Relaxed structures: MoReS3Se

Biaxial strain was applied to MoReS3Se in the (010) plane. Positive strain is tensile. Indices refer to the conventional cell of the ordered crystal (Pmm2). The atoms and the rest of the lattice relaxed, so that the only stress is the imposed one.

MoReS3Se (Pmm2), -0.8% biaxial strain in the (010) plane, relaxed in rev-vdW-DF2 (VASP):
{"group": "Pmm2", "cell": {"a": 3.135, "b": 12.569, "c": 5.487}, "sites": [["Mo", "1a", 0, 0, 0.8502], ["Mo", "1d", 0.5, 0.5, 0.69], ["Re", "1b", 0, 0.5, 0.1502], ["Re", "1c", 0.5, 0, 0.31], ["S", "2g", 0, 0.1311, 0.1671], ["S", "2g", 0, 0.3691, 0.8373], ["S", "2h", 0.5, 0.3789, 0.3381], ["Se", "2h", 0.5, 0.1349, 0.6573]]}

MoReS3Se (Pmm2), -1.6% biaxial strain in the (010) plane, relaxed in rev-vdW-DF2 (VASP):
{"group": "Pmm2", "cell": {"a": 3.109, "b": 12.638, "c": 5.443}, "sites": [["Mo", "1a", 0, 0, 0.848], ["Mo", "1d", 0.5, 0.5, 0.6896], ["Re", "1b", 0, 0.5, 0.1505], ["Re", "1c", 0.5, 0, 0.3121], ["S", "2g", 0, 0.1308, 0.1666], ["S", "2g", 0, 0.3688, 0.8372], ["S", "2h", 0.5, 0.3785, 0.3383], ["Se", "2h", 0.5, 0.1358, 0.6578]]}

MoReS3Se (Pmm2), -2.4% biaxial strain in the (010) plane, relaxed in rev-vdW-DF2 (VASP):
{"group": "Pmm2", "cell": {"a": 3.084, "b": 12.702, "c": 5.399}, "sites": [["Mo", "1a", 0, 0, 0.8464], ["Mo", "1d", 0.5, 0.5, 0.6881], ["Re", "1b", 0, 0.5, 0.1503], ["Re", "1c", 0.5, 0, 0.3152], ["S", "2g", 0, 0.1304, 0.167], ["S", "2g", 0, 0.3686, 0.8364], ["S", "2h", 0.5, 0.378, 0.3376], ["Se", "2h", 0.5, 0.1367, 0.659]]}

MoReS3Se (Pmm2), -2.4% biaxial strain in the (010) plane, other dimensions held, relaxed in rev-vdW-DF2 (VASP):
{"group": "Pmm2", "cell": {"a": 3.084, "b": 12.499, "c": 5.399}, "sites": [["Mo", "1a", 0, 0, 0.8469], ["Mo", "1d", 0.5, 0.5, 0.6873], ["Re", "1b", 0, 0.5, 0.1503], ["Re", "1c", 0.5, 0, 0.3155], ["S", "2g", 0, 0.1324, 0.1675], ["S", "2g", 0, 0.3669, 0.836], ["S", "2h", 0.5, 0.376, 0.337], ["Se", "2h", 0.5, 0.1385, 0.6595]]}
